Relaxed structures: CuGa3Al2O8

In CuGa3Al2O8, one O atom in 16 (next to 2 Al and 2 Ga) was replaced by N, F or S. All runs used one cell of 28 atoms, in which the atoms and the lattice relaxed.

CuGa3Al2O8 (Imm2), relaxed in r2SCAN:
{"group": "Imm2", "cell": {"a": 5.717, "b": 5.879, "c": 8.181}, "sites": [["Al", "4c", 0.2433, 0.5, 0.3722], ["Cu", "2a", 0, 0, 0.4809], ["Ga", "2b", 0, 0.5, 0.7543], ["Ga", "4d", 0, 0.2582, 0.1298], ["O", "4c", 0.2301, 0.5, 0.1439], ["O", "4c", 0.2351, 0, 0.1126], ["O", "4d", 0, 0.2242, 0.8821], ["O", "4d", 0, 0.289, 0.3668]]}

CuGa3Al2O8 (Imm2), relaxed in PBEsol:
{"group": "Imm2", "cell": {"a": 5.726, "b": 5.888, "c": 8.19}, "sites": [["Al", "4c", 0.2437, 0.5, 0.3723], ["Cu", "2a", 0, 0, 0.4805], ["Ga", "2b", 0, 0.5, 0.7548], ["Ga", "4d", 0, 0.2581, 0.1298], ["O", "4c", 0.2315, 0.5, 0.1431], ["O", "4c", 0.235, 0, 0.1125], ["O", "4d", 0, 0.2236, 0.882], ["O", "4d", 0, 0.2881, 0.3677]]}

CuGa3Al2O8 (Imm2), relaxed in r2SCAN+rVV10:
{"group": "Imm2", "cell": {"a": 5.701, "b": 5.868, "c": 8.16}, "sites": [["Al", "4c", 0.2435, 0.5, 0.3723], ["Cu", "2a", 0, 0, 0.4805], ["Ga", "2b", 0, 0.5, 0.7546], ["Ga", "4d", 0, 0.2581, 0.1298], ["O", "4c", 0.2306, 0.5, 0.1437], ["O", "4c", 0.2351, 0, 0.1127], ["O", "4d", 0, 0.2242, 0.8821], ["O", "4d", 0, 0.2889, 0.367]]}

CuGa3Al2O8 (Imm2), relaxed in HISS:
{"group": "Imm2", "cell": {"a": 5.706, "b": 5.808, "c": 8.158}, "sites": [["Al", "4c", 0.2414, 0.5, 0.3713], ["Cu", "2a", 0, 0, 0.4924], ["Ga", "2b", 0, 0.5, 0.751], ["Ga", "4d", 0, 0.2579, 0.1294], ["O", "4c", 0.2267, 0.5, 0.145], ["O", "4c", 0.2352, 0, 0.112], ["O", "4d", 0, 0.2272, 0.8811], ["O", "4d", 0, 0.2869, 0.3644]]}

CuGa3Al2O8 (Imm2), relaxed in HSE06:
{"group": "Imm2", "cell": {"a": 5.727, "b": 5.846, "c": 8.206}, "sites": [["Al", "4c", 0.2415, 0.5, 0.3714], ["Cu", "2a", 0, 0, 0.49], ["Ga", "2b", 0, 0.5, 0.7518], ["Ga", "4d", 0, 0.2584, 0.1297], ["O", "4c", 0.2281, 0.5, 0.1452], ["O", "4c", 0.2354, 0, 0.1118], ["O", "4d", 0, 0.2263, 0.8814], ["O", "4d", 0, 0.2874, 0.3647]]}

N substituting for O (next to 2 Al and 2 Ga) in CuGa3Al2O8 (Imm2), 1 in 16, spin-polarized, relaxed in r2SCAN:
28
Lattice="0 -5.754 0 -5.8635 0 0.0132 0.0184 0 -8.165" pbc="T T T"
Cu -2.932 -2.877 -8.052
O -4.518 0 -7.173
O -1.295 0 -7.198
Al -5.845 -4.276 -7.125
O -1.239 -2.877 -7.107
Al -5.845 -1.478 -7.125
O -4.596 -2.877 -7.044
Ga -2.893 0 -6.139
O -0.025 -4.214 -5.284
O -0.025 -1.54 -5.284
Ga -1.443 -2.877 -5.13
O -2.893 -4.244 -5.033
Ga -4.459 -2.877 -5.029
O -2.893 -1.51 -5.033
Cu 0.003 0 -4.08
N -4.233 -2.877 -3.121
O -1.572 -2.877 -3.109
Al -2.959 -4.324 -3.011
Al -2.959 -1.43 -3.011
O -4.197 0 -2.963
O -1.683 0 -2.976
Ga -5.784 -2.877 -2.087
O -2.917 -4.447 -1.11
O -2.917 -1.307 -1.11
Ga -1.49 0 -1.053
Ga -4.356 0 -1.036
O -5.859 -4.405 -0.886
O -5.859 -1.349 -0.886

N substituting for O (next to 2 Al and 2 Ga) in CuGa3Al2O8 (Imm2), 1 in 16, spin-polarized, relaxed in PBEsol:
28
Lattice="0 -5.7641 0 -5.8688 0 0.013 0.0181 0 -8.1712" pbc="T T T"
Cu -2.944 -2.882 -8.099
O -4.521 0 -7.178
O -1.294 0 -7.204
Al -5.851 -4.283 -7.122
O -1.249 -2.882 -7.111
Al -5.851 -1.481 -7.122
O -4.59 -2.882 -7.041
Ga -2.894 0 -6.142
O -0.028 -4.228 -5.273
O -0.028 -1.536 -5.273
Ga -1.445 -2.882 -5.137
O -2.897 -4.253 -5.031
Ga -4.471 -2.882 -5.03
O -2.897 -1.511 -5.031
Cu -0.001 0 -4.037
N -4.234 -2.882 -3.122
O -1.577 -2.882 -3.108
Al -2.959 -4.329 -3.026
Al -2.959 -1.435 -3.026
O -4.201 0 -2.981
O -1.68 0 -2.992
Ga -5.788 -2.882 -2.094
O -2.918 -4.45 -1.118
O -2.918 -1.314 -1.118
Ga -1.487 0 -1.054
Ga -4.362 0 -1.04
O -5.862 -4.412 -0.887
O -5.862 -1.352 -0.887

N substituting for O (next to 2 Al and 2 Ga) in CuGa3Al2O8 (Imm2), 1 in 16, spin-polarized, relaxed in r2SCAN+rVV10:
28
Lattice="0 -5.7394 0 -5.8514 0 0.0131 0.0183 0 -8.1454" pbc="T T T"
Cu -2.927 -2.87 -8.029
O -4.509 0 -7.156
O -1.292 0 -7.181
Al -5.834 -4.267 -7.108
O -1.237 -2.87 -7.092
Al -5.834 -1.473 -7.108
O -4.586 -2.87 -7.028
Ga -2.888 0 -6.126
O -0.026 -4.205 -5.27
O -0.026 -1.534 -5.27
Ga -1.441 -2.87 -5.117
O -2.888 -4.233 -5.021
Ga -4.45 -2.87 -5.018
O -2.888 -1.506 -5.021
Cu 0.006 0 -4.066
N -4.225 -2.87 -3.113
O -1.57 -2.87 -3.101
Al -2.952 -4.312 -3.005
Al -2.952 -1.427 -3.005
O -4.188 0 -2.957
O -1.678 0 -2.971
Ga -5.773 -2.87 -2.082
O -2.911 -4.434 -1.105
O -2.911 -1.306 -1.105
Ga -1.486 0 -1.051
Ga -4.347 0 -1.033
O -5.847 -4.393 -0.885
O -5.847 -1.346 -0.885

F substituting for O (next to 2 Al and 2 Ga) in CuGa3Al2O8 (Imm2), 1 in 16, relaxed in r2SCAN:
28
Lattice="0 -5.8463 0 -5.8657 0 -0.0508 -0.0704 0 -8.3301" pbc="T T T"
O -4.572 0 -7.353
Al -5.875 -4.37 -7.295
O -4.591 -2.923 -7.339
Al -5.875 -1.476 -7.295
O -1.397 0 -7.297
O -1.267 -2.923 -7.174
Ga -2.992 0 -6.256
O -5.823 -4.229 -5.437
Ga -4.386 -2.923 -5.433
O -5.823 -1.617 -5.437
Ga -1.379 -2.923 -5.215
O -2.959 -4.291 -5.13
O -2.959 -1.555 -5.13
Cu -5.88 0 -4.215
F -4.208 -2.923 -3.267
O -1.757 -2.923 -3.277
Al -2.924 -4.473 -3.19
Al -2.924 -1.373 -3.19
O -4.186 0 -3.126
O -1.669 0 -3.064
Ga -0.805 -2.923 -1.535
O -2.97 -4.529 -1.289
O -2.97 -1.318 -1.289
Ga -4.407 0 -1.174
Ga -1.533 0 -1.057
O -0.019 -4.555 -0.832
O -0.019 -1.292 -0.832
Cu -2.766 -2.923 -0.091

F substituting for O (next to 2 Al and 2 Ga) in CuGa3Al2O8 (Imm2), 1 in 16, relaxed in PBEsol:
28
Lattice="0 -5.8551 0 -5.8703 0 -0.0416 -0.0573 0 -8.3428" pbc="T T T"
O -4.583 -2.928 -7.351
O -4.565 0 -7.37
Al -5.87 -4.379 -7.3
Al -5.87 -1.476 -7.3
O -1.379 0 -7.312
O -1.263 -2.928 -7.196
Ga -2.98 0 -6.263
O -5.815 -4.243 -5.433
Ga -4.375 -2.928 -5.437
O -5.815 -1.612 -5.433
Ga -1.368 -2.928 -5.22
O -2.943 -4.293 -5.128
O -2.943 -1.562 -5.128
Cu -5.883 0 -4.232
F -4.201 -2.928 -3.259
O -1.737 -2.928 -3.26
Al -2.92 -4.478 -3.191
Al -2.92 -1.378 -3.191
O -4.194 0 -3.129
O -1.654 0 -3.069
Ga -0.842 -2.928 -1.506
O -2.965 -4.524 -1.281
O -2.965 -1.332 -1.281
Ga -4.408 0 -1.171
Ga -1.532 0 -1.058
O -0.023 -4.552 -0.842
O -0.023 -1.303 -0.842
Cu -2.792 -2.928 -0.068

F substituting for O (next to 2 Al and 2 Ga) in CuGa3Al2O8 (Imm2), 1 in 16, relaxed in r2SCAN+rVV10:
28
Lattice="0 -5.8311 0 -5.8485 0 -0.0554 -0.0769 0 -8.3101" pbc="T T T"
Al -5.863 -4.359 -7.283
O -4.581 -2.916 -7.328
Al -5.863 -1.472 -7.283
O -4.563 0 -7.341
O -1.398 0 -7.282
O -1.27 -2.916 -7.159
Ga -2.99 0 -6.244
O -5.812 -4.222 -5.428
Ga -4.379 -2.916 -5.422
O -5.812 -1.609 -5.428
Ga -1.383 -2.916 -5.205
O -2.956 -4.28 -5.119
O -2.956 -1.551 -5.119
Cu -5.865 0 -4.208
F -4.211 -2.916 -3.256
O -1.757 -2.916 -3.272
Al -2.921 -4.46 -3.183
Al -2.921 -1.371 -3.183
O -4.181 0 -3.121
O -1.665 0 -3.056
Ga -0.786 -2.916 -1.544
O -2.963 -4.513 -1.285
O -2.963 -1.318 -1.285
Ga -4.394 0 -1.171
Ga -1.529 0 -1.055
O -0.016 -4.542 -0.833
O -0.016 -1.289 -0.833
Cu -2.752 -2.916 -0.09

S substituting for O (next to 2 Al and 2 Ga) in CuGa3Al2O8 (Imm2), 1 in 16, relaxed in r2SCAN:
28
Lattice="0 -5.8983 0 -5.8764 0 -0.07 -0.0973 0 -8.3188" pbc="T T T"
O -4.618 0 -7.388
Al -5.94 -4.392 -7.319
O -4.635 -2.949 -7.324
Al -5.94 -1.506 -7.319
O -1.441 0 -7.304
O -1.308 -2.949 -7.227
Ga -3.027 0 -6.257
O -0.077 -4.291 -5.426
Ga -4.503 -2.949 -5.399
O -0.077 -1.607 -5.426
Ga -1.476 -2.949 -5.267
O -2.962 -4.342 -5.148
O -2.962 -1.556 -5.148
Cu -5.734 0 -4.298
Al -2.895 -4.542 -3.153
O -1.769 -2.949 -3.218
Al -2.895 -1.356 -3.153
S -4.583 -2.949 -3.114
O -4.166 0 -3.072
O -1.619 0 -3.058
Ga -0.53 -2.949 -1.73
O -2.921 -4.599 -1.232
O -2.921 -1.3 -1.232
Ga -4.38 0 -1.136
Ga -1.521 0 -1.024
O -0.048 -4.577 -0.825
O -0.048 -1.321 -0.825
Cu -2.71 -2.949 -0.187

S substituting for O (next to 2 Al and 2 Ga) in CuGa3Al2O8 (Imm2), 1 in 16, relaxed in PBEsol:
28
Lattice="0 -5.9057 0 -5.8777 0 -0.0703 -0.0977 0 -8.3283" pbc="T T T"
O -4.62 0 -7.397
Al -5.94 -4.4 -7.327
O -4.628 -2.953 -7.336
Al -5.94 -1.505 -7.327
O -1.438 0 -7.31
O -1.311 -2.953 -7.238
Ga -3.03 0 -6.263
O -0.075 -4.307 -5.423
Ga -4.499 -2.953 -5.402
O -0.075 -1.598 -5.423
Ga -1.474 -2.953 -5.27
O -2.963 -4.347 -5.15
O -2.963 -1.559 -5.15
Cu -5.733 0 -4.313
Al -2.897 -4.545 -3.161
O -1.772 -2.953 -3.226
Al -2.897 -1.36 -3.161
S -4.588 -2.953 -3.113
O -4.179 0 -3.086
O -1.612 0 -3.07
Ga -0.542 -2.953 -1.725
O -2.922 -4.595 -1.234
O -2.922 -1.31 -1.234
Ga -4.383 0 -1.142
Ga -1.522 0 -1.027
O -0.045 -4.584 -0.826
O -0.045 -1.321 -0.826
Cu -2.715 -2.953 -0.182

S substituting for O (next to 2 Al and 2 Ga) in CuGa3Al2O8 (Imm2), 1 in 16, relaxed in r2SCAN+rVV10:
28
Lattice="0 -5.8847 0 -5.8586 0 -0.0724 -0.1007 0 -8.2978" pbc="T T T"
O -4.606 0 -7.373
Al -5.924 -4.384 -7.304
O -4.619 -2.942 -7.311
Al -5.924 -1.501 -7.304
O -1.439 0 -7.286
O -1.308 -2.942 -7.21
Ga -3.023 0 -6.243
O -0.078 -4.283 -5.411
Ga -4.488 -2.942 -5.387
O -0.078 -1.601 -5.411
Ga -1.472 -2.942 -5.252
O -2.955 -4.332 -5.136
O -2.955 -1.553 -5.136
Cu -5.717 0 -4.289
O -1.765 -2.942 -3.213
Al -2.888 -4.53 -3.149
S -4.576 -2.942 -3.104
Al -2.888 -1.355 -3.149
O -4.156 0 -3.069
O -1.612 0 -3.052
Ga -0.539 -2.942 -1.72
O -2.913 -4.586 -1.229
O -2.913 -1.299 -1.229
Ga -4.369 0 -1.137
Ga -1.516 0 -1.022
O -0.047 -4.567 -0.824
O -0.047 -1.318 -0.824
Cu -2.707 -2.942 -0.184

S substituting for O (next to 2 Al and 2 Ga) in CuGa3Al2O8 (Imm2), 1 in 16, relaxed in HISS:
28
Lattice="0 -5.8308 0 -5.8949 0 -0.0191 -0.0262 0 -8.2702" pbc="T T T"
O -4.561 0 -7.318
O -1.374 0 -7.266
Al -0.029 -4.336 -7.21
O -4.653 -2.915 -7.222
O -1.264 -2.915 -7.188
Al -0.029 -1.495 -7.21
Ga -2.959 0 -6.221
O -0.039 -4.234 -5.398
O -0.039 -1.597 -5.398
Ga -4.488 -2.915 -5.338
Ga -1.44 -2.915 -5.254
O -2.916 -4.294 -5.109
O -2.916 -1.537 -5.109
Cu -5.764 0 -4.171
Al -2.855 -4.495 -3.092
S -4.501 -2.915 -3.092
O -1.704 -2.915 -3.141
Al -2.855 -1.336 -3.092
O -4.131 0 -3.015
O -1.604 0 -3
Ga -0.384 -2.915 -1.798
O -2.912 -4.547 -1.195
O -2.912 -1.284 -1.195
Ga -4.357 0 -1.093
Ga -1.524 0 -1.003
O -0.054 -4.503 -0.843
O -0.054 -1.328 -0.843
Cu -2.878 -2.915 -0.044

S substituting for O (next to 2 Al and 2 Ga) in CuGa3Al2O8 (Imm2), 1 in 16, relaxed in HSE06:
28
Lattice="0 -5.8793 0 -5.9061 0 -0.0422 -0.0585 0 -8.3162" pbc="T T T"
O -4.604 0 -7.37
Al -5.949 -4.372 -7.29
O -4.659 -2.94 -7.293
Al -5.949 -1.508 -7.29
O -1.409 0 -7.305
O -1.285 -2.94 -7.225
Ga -2.997 0 -6.253
O -0.057 -4.271 -5.428
Ga -4.512 -2.94 -5.386
O -0.057 -1.608 -5.428
Ga -1.459 -2.94 -5.274
O -2.947 -4.329 -5.138
O -2.947 -1.55 -5.138
Cu -5.764 0 -4.244
O -1.744 -2.94 -3.182
Al -2.885 -4.533 -3.126
S -4.552 -2.94 -3.11
Al -2.885 -1.346 -3.126
O -4.162 0 -3.046
O -1.622 0 -3.031
Ga -0.454 -2.94 -1.772
O -2.93 -4.586 -1.216
O -2.93 -1.294 -1.216
Ga -4.384 0 -1.115
Ga -1.531 0 -1.016
O -0.055 -4.55 -0.834
O -0.055 -1.329 -0.834
Cu -2.783 -2.94 -0.129
